Crystal record: Au6InSb (I4/mmm)

The starting structure is a calculated one from the Alexandria database (agm005737617).

Method
Structure relaxed by PBEsol in our DFT code. Relaxed separately: the hybrid HSE06 (our DFT code), the machine-learned potential SevenNet-0 and r2SCAN (our DFT code).

Computing times, on virtual CPUs of a shared AMD EPYC server
Method | k-points | One run
PBEsol (our DFT code) | 7×7×7 | 40 s on 1 CPU
r2SCAN (our DFT code) | 7×7×7 | 27 s on 1 CPU
OFR2 (VASP) | 7×7×7 | not given
HSE06 (our DFT code) | 6×6×6 | 58 s on 6 CPUs
HISS (our DFT code) | 6×6×6 | 43 s on 6 CPUs
SevenNet-0 | n/a | under 1 s on 1 CPU
One run is the wall time to compute the 8-atom cell from scratch, at fixed geometry with those k-points, plus any analysis of its bands, orbitals and charges, which differs between methods.

HSE06 tends to make a metal's bands too wide and its moments too large, so a GGA is often nearer to measurement. The density of states is a broadened average over interpolated bands, and can be 20% or more from the value at the Fermi level itself.

Structure
data_Au6InSb
_symmetry_space_group_name_H-M 'I4/mmm'
_symmetry_Int_Tables_number 139
_cell_length_a 5.13
_cell_length_b 5.13
_cell_length_c 11.35
_cell_angle_alpha 90
_cell_angle_beta 90
_cell_angle_gamma 90
loop_
_atom_site_label
_atom_site_fract_x
_atom_site_fract_y
_atom_site_fract_z
In1 0 0 0
Sb1 0 0 0.5
Au1 0 0 0.2457
Au2 0 0.5 0.1276

Stability
At 0 K, PBEsol finds no imaginary vibration at the zone centre, though HSE06 finds almost no stiffness against one strain.

Properties
Property | Method and value
Formation energy (eV/atom) | PBEsol gives −0.045, HSE06 gives −0.043, SevenNet-0 gives −0.048, r2SCAN gives −0.027
Volume per atom (Å³) | PBEsol gives 18.67, HSE06 gives 19.18, SevenNet-0 gives 20.22, r2SCAN gives 19.29
Bulk modulus (GPa) | PBEsol gives 129, r2SCAN gives 114
Density of states at E_F (states/eV per atom) | PBEsol gives 0.30, HSE06 gives 0.24, r2SCAN gives 0.30
Shear modulus (GPa) | PBEsol gives 25, r2SCAN gives 21
Debye temperature from elasticity (K) | PBEsol gives 159, r2SCAN gives 147
Highest phonon at Γ (cm⁻¹) | PBEsol gives 158, SevenNet-0 gives 143, r2SCAN gives 160

It has no band gap in PBEsol. It has none in HSE06 or HISS either.